Relaxed structures: Tl2Pb2S3

Biaxial strain was applied to Tl2Pb2S3 in the (001) plane. Positive strain is tensile. Indices refer to the conventional cell of the ordered crystal (C2/m). The atoms and the rest of the lattice relaxed, so that the only stress is the imposed one.

Tl2Pb2S3 (C2/m), relaxed in rVV10 (our DFT code):
{"group": "C2/m", "cell": {"a": 14.16, "b": 4.226, "c": 6.871, "beta": 94.61}, "sites": [["Pb", "4i", 0.1299, 0.5, 0.8702], ["S", "2a", 0, 0, 0], ["S", "4i", 0.2274, 0.5, 0.2289], ["Tl", "4i", 0.1128, 0, 0.3983]]}

Tl2Pb2S3 (C2/m), relaxed in BEEF-vdW (VASP):
{"group": "C2/m", "cell": {"a": 14.276, "b": 4.278, "c": 7.299, "beta": 95.6}, "sites": [["Pb", "4i", 0.1307, 0.5, 0.8877], ["S", "2a", 0, 0, 0], ["S", "4i", 0.2308, 0.5, 0.2223], ["Tl", "4i", 0.1161, 0, 0.3817]]}

Tl2Pb2S3 (C2/m), relaxed in r2SCAN+rVV10+SOC (our DFT code):
{"group": "C2/m", "cell": {"a": 13.911, "b": 4.141, "c": 6.716, "beta": 94.89}, "sites": [["Pb", "4i", 0.1292, 0.5, 0.8637], ["S", "2a", 0, 0, 0], ["S", "4i", 0.2248, 0.5, 0.2247], ["Tl", "4i", 0.1119, 0, 0.3955]]}

Tl2Pb2S3 (C2/m), relaxed in vdW-DF-cx (SIESTA):
{"group": "C2/m", "cell": {"a": 13.99, "b": 4.175, "c": 6.768, "beta": 94.84}, "sites": [["Pb", "4i", 0.1292, 0.5, 0.8643], ["S", "2a", 0, 0, 0], ["S", "4i", 0.2278, 0.5, 0.229], ["Tl", "4i", 0.1124, 0, 0.3987]]}

Tl2Pb2S3 (C2/m), -2% biaxial strain in the (001) plane, relaxed in r2SCAN+rVV10 (our DFT code):
{"group": "C2/m", "cell": {"a": 13.667, "b": 4.062, "c": 6.908, "beta": 96.6}, "sites": [["Pb", "4i", 0.1269, 0.5, 0.8619], ["S", "2a", 0, 0, 0], ["S", "4i", 0.2262, 0.5, 0.2203], ["Tl", "4i", 0.1128, 0, 0.3923]]}

Tl2Pb2S3 (C2/m), -2% biaxial strain in the (001) plane, relaxed in rVV10 (our DFT code):
{"group": "C2/m", "cell": {"a": 13.878, "b": 4.142, "c": 7.012, "beta": 96.14}, "sites": [["Pb", "4i", 0.1279, 0.5, 0.867], ["S", "2a", 0, 0, 0], ["S", "4i", 0.2275, 0.5, 0.2255], ["Tl", "4i", 0.1126, 0, 0.3957]]}

Tl2Pb2S3 (C2/m), -2% biaxial strain in the (001) plane, relaxed in BEEF-vdW (VASP):
{"group": "C2/m", "cell": {"a": 13.995, "b": 4.193, "c": 7.432, "beta": 96.91}, "sites": [["Pb", "4i", 0.1292, 0.5, 0.8851], ["S", "2a", 0, 0, 0], ["S", "4i", 0.2309, 0.5, 0.2202], ["Tl", "4i", 0.1153, 0, 0.3793]]}

Tl2Pb2S3 (C2/m), -2% biaxial strain in the (001) plane, relaxed in r2SCAN+rVV10+SOC (our DFT code):
{"group": "C2/m", "cell": {"a": 13.632, "b": 4.057, "c": 6.865, "beta": 96.54}, "sites": [["Pb", "4i", 0.1268, 0.5, 0.86], ["S", "2a", 0, 0, 0], ["S", "4i", 0.2252, 0.5, 0.22], ["Tl", "4i", 0.1123, 0, 0.3921]]}

Tl2Pb2S3 (C2/m), -2% biaxial strain in the (001) plane, relaxed in vdW-DF-cx (SIESTA):
{"group": "C2/m", "cell": {"a": 13.712, "b": 4.093, "c": 6.914, "beta": 96.58}, "sites": [["Pb", "4i", 0.1267, 0.5, 0.8605], ["S", "2a", 0, 0, 0], ["S", "4i", 0.2278, 0.5, 0.2245], ["Tl", "4i", 0.1126, 0, 0.396]]}

Tl2Pb2S3 (C2/m), -1% biaxial strain in the (001) plane, relaxed in r2SCAN+rVV10 (our DFT code):
{"group": "C2/m", "cell": {"a": 13.804, "b": 4.103, "c": 6.834, "beta": 95.76}, "sites": [["Pb", "4i", 0.1282, 0.5, 0.8637], ["S", "2a", 0, 0, 0], ["S", "4i", 0.2261, 0.5, 0.2226], ["Tl", "4i", 0.1126, 0, 0.394]]}

Tl2Pb2S3 (C2/m), -1% biaxial strain in the (001) plane, relaxed in rVV10 (our DFT code):
{"group": "C2/m", "cell": {"a": 14.019, "b": 4.184, "c": 6.939, "beta": 95.31}, "sites": [["Pb", "4i", 0.129, 0.5, 0.8687], ["S", "2a", 0, 0, 0], ["S", "4i", 0.2274, 0.5, 0.2273], ["Tl", "4i", 0.1127, 0, 0.397]]}

Tl2Pb2S3 (C2/m), -1% biaxial strain in the (001) plane, relaxed in BEEF-vdW (VASP):
{"group": "C2/m", "cell": {"a": 14.135, "b": 4.235, "c": 7.364, "beta": 96.22}, "sites": [["Pb", "4i", 0.13, 0.5, 0.8864], ["S", "2a", 0, 0, 0], ["S", "4i", 0.2308, 0.5, 0.2213], ["Tl", "4i", 0.1157, 0, 0.3806]]}

Tl2Pb2S3 (C2/m), -1% biaxial strain in the (001) plane, relaxed in r2SCAN+rVV10+SOC (our DFT code):
{"group": "C2/m", "cell": {"a": 13.769, "b": 4.098, "c": 6.789, "beta": 95.7}, "sites": [["Pb", "4i", 0.128, 0.5, 0.8619], ["S", "2a", 0, 0, 0], ["S", "4i", 0.225, 0.5, 0.2225], ["Tl", "4i", 0.112, 0, 0.3938]]}

Tl2Pb2S3 (C2/m), -1% biaxial strain in the (001) plane, relaxed in vdW-DF-cx (SIESTA):
{"group": "C2/m", "cell": {"a": 13.849, "b": 4.134, "c": 6.838, "beta": 95.69}, "sites": [["Pb", "4i", 0.1279, 0.5, 0.8626], ["S", "2a", 0, 0, 0], ["S", "4i", 0.2277, 0.5, 0.2268], ["Tl", "4i", 0.1126, 0, 0.3979]]}

Tl2Pb2S3 (C2/m), +1% biaxial strain in the (001) plane, relaxed in r2SCAN+rVV10 (our DFT code):
{"group": "C2/m", "cell": {"a": 14.072, "b": 4.186, "c": 6.7, "beta": 94.25}, "sites": [["Pb", "4i", 0.1303, 0.5, 0.867], ["S", "2a", 0, 0, 0], ["S", "4i", 0.2259, 0.5, 0.2267], ["Tl", "4i", 0.1125, 0, 0.397]]}

Tl2Pb2S3 (C2/m), +1% biaxial strain in the (001) plane, relaxed in rVV10 (our DFT code):
{"group": "C2/m", "cell": {"a": 14.292, "b": 4.269, "c": 6.806, "beta": 93.93}, "sites": [["Pb", "4i", 0.1308, 0.5, 0.8714], ["S", "2a", 0, 0, 0], ["S", "4i", 0.2274, 0.5, 0.2305], ["Tl", "4i", 0.1128, 0, 0.3993]]}

Tl2Pb2S3 (C2/m), +1% biaxial strain in the (001) plane, relaxed in BEEF-vdW (VASP):
{"group": "C2/m", "cell": {"a": 14.407, "b": 4.321, "c": 7.246, "beta": 95.06}, "sites": [["Pb", "4i", 0.1314, 0.5, 0.8891], ["S", "2a", 0, 0, 0], ["S", "4i", 0.2309, 0.5, 0.2232], ["Tl", "4i", 0.1165, 0, 0.3823]]}

Tl2Pb2S3 (C2/m), +1% biaxial strain in the (001) plane, relaxed in r2SCAN+rVV10+SOC (our DFT code):
{"group": "C2/m", "cell": {"a": 14.036, "b": 4.181, "c": 6.655, "beta": 94.25}, "sites": [["Pb", "4i", 0.1301, 0.5, 0.8652], ["S", "2a", 0, 0, 0], ["S", "4i", 0.2248, 0.5, 0.2266], ["Tl", "4i", 0.1118, 0, 0.3966]]}

Tl2Pb2S3 (C2/m), +1% biaxial strain in the (001) plane, relaxed in vdW-DF-cx (SIESTA):
{"group": "C2/m", "cell": {"a": 14.118, "b": 4.218, "c": 6.701, "beta": 94.04}, "sites": [["Pb", "4i", 0.1302, 0.5, 0.8658], ["S", "2a", 0, 0, 0], ["S", "4i", 0.2279, 0.5, 0.231], ["Tl", "4i", 0.1124, 0, 0.3999]]}

Tl2Pb2S3 (C2/m), +2% biaxial strain in the (001) plane, relaxed in r2SCAN+rVV10 (our DFT code):
{"group": "C2/m", "cell": {"a": 14.21, "b": 4.227, "c": 6.638, "beta": 93.56}, "sites": [["Pb", "4i", 0.1313, 0.5, 0.8685], ["S", "2a", 0, 0, 0], ["S", "4i", 0.2259, 0.5, 0.2285], ["Tl", "4i", 0.1125, 0, 0.3981]]}

Tl2Pb2S3 (C2/m), +2% biaxial strain in the (001) plane, relaxed in rVV10 (our DFT code):
{"group": "C2/m", "cell": {"a": 14.433, "b": 4.311, "c": 6.743, "beta": 93.28}, "sites": [["Pb", "4i", 0.1317, 0.5, 0.8726], ["S", "2a", 0, 0, 0], ["S", "4i", 0.2274, 0.5, 0.232], ["Tl", "4i", 0.1129, 0, 0.4002]]}

Tl2Pb2S3 (C2/m), +2% biaxial strain in the (001) plane, relaxed in BEEF-vdW (VASP):
{"group": "C2/m", "cell": {"a": 14.547, "b": 4.364, "c": 7.193, "beta": 94.57}, "sites": [["Pb", "4i", 0.132, 0.5, 0.8902], ["S", "2a", 0, 0, 0], ["S", "4i", 0.231, 0.5, 0.2239], ["Tl", "4i", 0.1169, 0, 0.3829]]}

Tl2Pb2S3 (C2/m), +2% biaxial strain in the (001) plane, relaxed in r2SCAN+rVV10+SOC (our DFT code):
{"group": "C2/m", "cell": {"a": 14.174, "b": 4.222, "c": 6.594, "beta": 93.6}, "sites": [["Pb", "4i", 0.1311, 0.5, 0.8666], ["S", "2a", 0, 0, 0], ["S", "4i", 0.2247, 0.5, 0.2285], ["Tl", "4i", 0.1117, 0, 0.3975]]}

Tl2Pb2S3 (C2/m), +2% biaxial strain in the (001) plane, relaxed in vdW-DF-cx (SIESTA):
{"group": "C2/m", "cell": {"a": 14.258, "b": 4.26, "c": 6.635, "beta": 93.27}, "sites": [["Pb", "4i", 0.1313, 0.5, 0.8672], ["S", "2a", 0, 0, 0], ["S", "4i", 0.2279, 0.5, 0.233], ["Tl", "4i", 0.1124, 0, 0.4009]]}

Tl2Pb2S3 (C2/m), +2% biaxial strain in the (001) plane, other dimensions held, relaxed in r2SCAN+rVV10 (our DFT code):
{"group": "C2/m", "cell": {"a": 14.221, "b": 4.227, "c": 6.764, "beta": 95.04}, "sites": [["Pb", "4i", 0.1302, 0.5, 0.8705], ["S", "2a", 0, 0, 0], ["S", "4i", 0.2273, 0.5, 0.2259], ["Tl", "4i", 0.114, 0, 0.3934]]}

Tl2Pb2S3 (C2/m), +2% biaxial strain in the (001) plane, other dimensions held, relaxed in rVV10 (our DFT code):
{"group": "C2/m", "cell": {"a": 14.443, "b": 4.311, "c": 6.87, "beta": 94.69}, "sites": [["Pb", "4i", 0.1308, 0.5, 0.8749], ["S", "2a", 0, 0, 0], ["S", "4i", 0.2289, 0.5, 0.2297], ["Tl", "4i", 0.1143, 0, 0.3956]]}

Tl2Pb2S3 (C2/m), +2% biaxial strain in the (001) plane, other dimensions held, relaxed in BEEF-vdW (VASP):
{"group": "C2/m", "cell": {"a": 14.561, "b": 4.364, "c": 7.303, "beta": 95.68}, "sites": [["Pb", "4i", 0.1313, 0.5, 0.8918], ["S", "2a", 0, 0, 0], ["S", "4i", 0.2325, 0.5, 0.2218], ["Tl", "4i", 0.1185, 0, 0.378]]}

Tl2Pb2S3 (C2/m), +2% biaxial strain in the (001) plane, other dimensions held, relaxed in r2SCAN+rVV10+SOC (our DFT code):
{"group": "C2/m", "cell": {"a": 14.185, "b": 4.222, "c": 6.721, "beta": 95.04}, "sites": [["Pb", "4i", 0.13, 0.5, 0.8687], ["S", "2a", 0, 0, 0], ["S", "4i", 0.2261, 0.5, 0.2257], ["Tl", "4i", 0.1132, 0, 0.393]]}

Tl2Pb2S3 (C2/m), +2% biaxial strain in the (001) plane, other dimensions held, relaxed in vdW-DF-cx (SIESTA):
{"group": "C2/m", "cell": {"a": 14.268, "b": 4.26, "c": 6.769, "beta": 94.93}, "sites": [["Pb", "4i", 0.13, 0.5, 0.8693], ["S", "2a", 0, 0, 0], ["S", "4i", 0.2295, 0.5, 0.2299], ["Tl", "4i", 0.1142, 0, 0.3961]]}
